Tetragonal NiIn4 from first principles

NiIn4 was built from CuIn4 (Fmmm; itself made from In by substitution) by replacing Cu by Ni.

Method
The geometry is from PBE (420 eV cutoff) under symmetry constraints. Values from the machine-learned potential PET-OMat-S and r2SCAN follow a separate relaxation.

Computing times, on virtual CPUs of a shared Intel Xeon (Granite Rapids) server
Method | k-points | One run
PBE | 11×11×11 | 3 min on 1 CPU
r2SCAN | 11×11×11 | 2 min on 2 CPUs
PET-OMat-S | n/a | under 1 s on 1 CPU
One run is the wall time to compute the 5-atom cell from scratch, at fixed geometry with those k-points, plus any analysis of its bands, orbitals and charges, which differs between methods.

A machine-learned potential finds that this structure, once disturbed, distorts and gains at least 24 meV per atom. The density of states is a broadened average over interpolated bands, and can be 20% or more from the value at the Fermi level itself. PBE: This metal's shear constants change too much with the k-mesh or smearing to give. The properties listed below are for a state with no moment on Ni.

Properties
Method | Formation energy (eV/atom) | Volume per atom (Å³) | Density of states at E_F (states/eV per atom) | Highest phonon at Γ (cm⁻¹)
PBE | 0.010 | 22.50 | 0.48 | 135
PET-OMat-S | 0.001 | 22.85 | n/a | 144
r2SCAN | −0.003 | 21.56 | 0.40 | n/a

It has no band gap in PBE, and the states at the Fermi level are mainly In p and Ni d.

Stability
At 0 K, PBE finds a vibration that is very soft or unstable.

Structure
The crystal is tetragonal (I4/mmm). Its primitive cell in fractional coordinates:
a, b, c = 3.206, 3.206, 11.175 Å; α, β, γ = 98.25°, 81.75°, 90°
Ni 0 0 0
In 0.4279 0.5721 0.1442
In 0.5721 0.4279 0.8558
In 0.1887 0.8113 0.6226
In 0.8113 0.1887 0.3774